Relaxed structures: GaAlO3

One point defect at a time was put into GaAlO3: O vacancy (site 2 of 2); Ga-on-Al antisite; Ga vacancy. The perfect cell has 40 atoms. Its lattice was held, and the atoms relaxed.

A neutral O vacancy (site 2 of 2) in GaAlO3 (R32), 40-atom cell, relaxed in PBE:
{"group": "C2", "cell": {"a": 10.577, "b": 9.874, "c": 7.235, "beta": 95.39}, "sites": [["Al", "4c", 0.1038, 0.9993, 0.3977], ["Al", "4c", 0.1096, 0.5101, 0.3894], ["Al", "4c", 0.1469, 0.2483, 0.1016], ["Al", "4c", 0.1496, 0.7502, 0.1074], ["Ga", "4c", 0.1043, 0.9981, 0.8939], ["Ga", "4c", 0.105, 0.5003, 0.8947], ["Ga", "4c", 0.1155, 0.2619, 0.5931], ["Ga", "4c", 0.1501, 0.7491, 0.5995], ["O", "2a", 0, 0.1574, 0], ["O", "2a", 0, 0.6562, 0], ["O", "2b", 0, 0.851, 0.5], ["O", "4c", 0.0715, 0.5648, 0.6415], ["O", "4c", 0.0729, 0.0716, 0.6462], ["O", "4c", 0.0786, 0.4182, 0.164], ["O", "4c", 0.0805, 0.9202, 0.1586], ["O", "4c", 0.1705, 0.6748, 0.3422], ["O", "4c", 0.1714, 0.1686, 0.3386], ["O", "4c", 0.1731, 0.3228, 0.8501], ["O", "4c", 0.1771, 0.8209, 0.8538], ["O", "4c", 0.2468, 0.41, 0.4961], ["O", "4c", 0.2497, 0.6019, 0.0031]]}

A neutral Ga-on-Al antisite in GaAlO3 (R32), 40-atom cell, relaxed in PBE:
{"group": "R3", "cell": {"a": 9.874, "c": 13.363}, "sites": [["Al", "3a", 0, 0, 0.897], ["Al", "9b", 0, 0.4998, 0.1035], ["Al", "9b", 0.1674, 0.8316, 0.2309], ["Ga", "3a", 0, 0, 0.108], ["Ga", "3a", 0, 0, 0.3952], ["Ga", "3a", 0, 0, 0.6044], ["Ga", "9b", 0.0002, 0.4997, 0.605], ["Ga", "9b", 0.0017, 0.5011, 0.3952], ["O", "9b", 0.0007, 0.1584, 0.5001], ["O", "9b", 0.0077, 0.1738, 0.8329], ["O", "9b", 0.0081, 0.6738, 0.8324], ["O", "9b", 0.0202, 0.8338, 0.3327], ["O", "9b", 0.0203, 0.3338, 0.3339], ["O", "9b", 0.1503, 0.1482, 0.9975], ["O", "9b", 0.1601, 0.4848, 0.8347], ["O", "9b", 0.1673, 0.6872, 0.333]]}

A neutral Ga vacancy in GaAlO3 (R32), 40-atom cell, spin-polarized, relaxed in PBE:
{"group": "R3", "cell": {"a": 9.874, "c": 13.363}, "sites": [["Al", "3a", 0, 0, 0.1042], ["Al", "3a", 0, 0, 0.8965], ["Al", "9b", 0.003, 0.5018, 0.8955], ["Al", "9b", 0.0063, 0.4993, 0.1039], ["Ga", "3a", 0, 0, 0.5775], ["Ga", "9b", 0.0024, 0.4997, 0.6057], ["Ga", "9b", 0.0029, 0.5036, 0.3957], ["O", "9b", 0.0018, 0.3517, 0.0038], ["O", "9b", 0.0019, 0.6608, 0.4979], ["O", "9b", 0.0091, 0.1751, 0.8337], ["O", "9b", 0.0244, 0.8165, 0.3317], ["O", "9b", 0.1467, 0.1451, 0.0009], ["O", "9b", 0.1652, 0.4973, 0.1717], ["O", "9b", 0.1684, 0.6873, 0.3317], ["O", "9b", 0.1702, 0.4934, 0.8366]]}
